Orthorhombic KAg2AsO4 from first principles

The starting structure is a calculated one from the Alexandria database (agm004773620).

How was it computed?
Structure relaxed by PBEsol in the program VASP. Relaxed separately: the hybrid HSE06 (VASP), the machine-learned potential MACE-MPA-0 and r2SCAN (VASP).

Computing times, on virtual CPUs of a shared Intel Xeon server
Method | k-points | One run
PBEsol (VASP) | 6×6×6 | 1.7 min on 1 CPU
r2SCAN (VASP) | 6×6×6 | 3.7 min on 1 CPU
rMS-RPBEl (VASP) | 6×6×6 | 2.7 min on 4 CPUs
HSE12s (VASP) | 3×3×3 | 4 min on 4 CPUs
HSE06 (VASP) | 3×3×3 | 2.3 min on 12 CPUs
MACE-MPA-0 | n/a | under 1 s on 1 CPU
One run is the wall time to compute the 8-atom cell from scratch, at fixed geometry with those k-points, plus any analysis of its bands, orbitals and charges, which differs between methods. Semilocal runs correct the energies, forces and stresses of HSE06 (VASP) for a coarse k-mesh, and a single run's time leaves them out.

The HSE06 k-mesh is coarse, which can put its gap about 0.1 eV off.

Where are the atoms?
The crystal is orthorhombic (I222). Its primitive cell in extended XYZ format, in Å:
8
Lattice="-2.9278 2.9497 3.5215 2.9278 -2.9497 3.5215 2.9278 2.9497 -3.5215" pbc="T T T"
O 0.991 1.007 2.524
O 1.937 1.942 -0.998
O 3.918 1.942 0.998
O -0.991 1.007 4.519
K 0 0 0
As 0 0 3.522
Ag 0 2.95 1.448
Ag 2.928 0 2.073

What does the calculation predict?
Property | Method and value
Band gap (eV) | PBEsol gives 0.07, HSE06 gives 1.91, r2SCAN gives 0.60
Formation energy (eV/atom) | PBEsol gives −1.034, HSE06 gives −1.092, MACE-MPA-0 gives −1.144, r2SCAN gives −1.174
Volume per atom (Å³) | PBEsol gives 15.21, HSE06 gives 15.81, MACE-MPA-0 gives 16.48, r2SCAN gives 15.38
Bulk modulus (GPa) | PBEsol gives 59, MACE-MPA-0 gives 47, r2SCAN gives 64
Harmonic-mean electron mass (m_e) | HSE06 gives 0.353, r2SCAN gives 0.350
Harmonic-mean hole mass (m_e) | HSE06 gives 1.13, r2SCAN gives 1.09
Shear modulus (GPa) | PBEsol gives 21, MACE-MPA-0 gives 18, r2SCAN gives 21

What has been measured?
A sample of this composition has been made, with a cell that fits I-42m (quoted by Z. Kristallogr. NCS 219, 345, 2004).

What is known of its stability?
At 0 K, PBEsol finds no imaginary vibration at the zone centre.